Relaxed structures: ZrTa2Fe3

In ZrTa2Fe3, the spins of the Fe atoms were started parallel, alternating in sign from one plane of Fe to the next, or absent. The atoms, the lattice and the sizes of the moments relaxed in each state.

ZrTa2Fe3 (P4/mmm), spins ferromagnetic, relaxed in r2SCAN (our DFT code):
{"group": "P4/mmm", "cell": {"a": 3.087, "c": 9.416}, "sites": [["Fe", "1d", 0.5, 0.5, 0.5], ["Fe", "2h", 0.5, 0.5, 0.185], ["Ta", "2g", 0, 0, 0.3371], ["Zr", "1a", 0, 0, 0]]}

ZrTa2Fe3 (P4/mmm), spins ferromagnetic, relaxed in BEEF-vdW (VASP):
{"group": "P4/mmm", "cell": {"a": 3.091, "c": 9.419}, "sites": [["Fe", "1d", 0.5, 0.5, 0.5], ["Fe", "2h", 0.5, 0.5, 0.1832], ["Ta", "2g", 0, 0, 0.3366], ["Zr", "1a", 0, 0, 0]]}

ZrTa2Fe3 (P4/mmm), spins ferromagnetic, relaxed in HSE06 (our DFT code) (doubtful):
{"group": "P4/mmm", "cell": {"a": 3.169, "c": 9.612}, "sites": [["Fe", "1d", 0.5, 0.5, 0.5], ["Fe", "2h", 0.5, 0.5, 0.1861], ["Ta", "2g", 0, 0, 0.3377], ["Zr", "1a", 0, 0, 0]]}

ZrTa2Fe3 (started in P4/mmm), spins alternating (100) planes, relaxed in r2SCAN (our DFT code):
{"group": "Pmmm", "cell": {"a": 3.038, "b": 3.111, "c": 9.477}, "sites": [["Fe", "1h", 0.5, 0.5, 0.5], ["Fe", "2t", 0.5, 0.5, 0.1854], ["Ta", "2q", 0, 0, 0.337], ["Zr", "1a", 0, 0, 0]]}

ZrTa2Fe3 (started in P4/mmm), spins alternating (100) planes, relaxed in BEEF-vdW (VASP):
{"group": "Pmmm", "cell": {"a": 3.057, "b": 3.111, "c": 9.472}, "sites": [["Fe", "1h", 0.5, 0.5, 0.5], ["Fe", "2t", 0.5, 0.5, 0.1839], ["Ta", "2q", 0, 0, 0.3366], ["Zr", "1a", 0, 0, 0]]}

ZrTa2Fe3 (started in P4/mmm), spins alternating (100) planes, relaxed in HSE06 (our DFT code):
{"group": "Pmmm", "cell": {"a": 3.245, "b": 3.363, "c": 9.025}, "sites": [["Fe", "1h", 0.5, 0.5, 0.5], ["Fe", "2t", 0.5, 0.5, 0.2007], ["Ta", "2q", 0, 0, 0.3382], ["Zr", "1a", 0, 0, 0]]}

ZrTa2Fe3 (P4/mmm), no spin, relaxed in r2SCAN (our DFT code):
{"group": "P4/mmm", "cell": {"a": 3.002, "c": 9.767}, "sites": [["Fe", "1d", 0.5, 0.5, 0.5], ["Fe", "2h", 0.5, 0.5, 0.2], ["Ta", "2g", 0, 0, 0.3383], ["Zr", "1a", 0, 0, 0]]}

ZrTa2Fe3 (P4/mmm), no spin, relaxed in BEEF-vdW (VASP):
{"group": "P4/mmm", "cell": {"a": 3.037, "c": 9.693}, "sites": [["Fe", "1d", 0.5, 0.5, 0.5], ["Fe", "2h", 0.5, 0.5, 0.1928], ["Ta", "2g", 0, 0, 0.3376], ["Zr", "1a", 0, 0, 0]]}

ZrTa2Fe3 (P4/mmm), no spin, relaxed in HSE06 (our DFT code):
{"group": "P4/mmm", "cell": {"a": 3.0, "c": 9.804}, "sites": [["Fe", "1d", 0.5, 0.5, 0.5], ["Fe", "2h", 0.5, 0.5, 0.2049], ["Ta", "2g", 0, 0, 0.3381], ["Zr", "1a", 0, 0, 0]]}
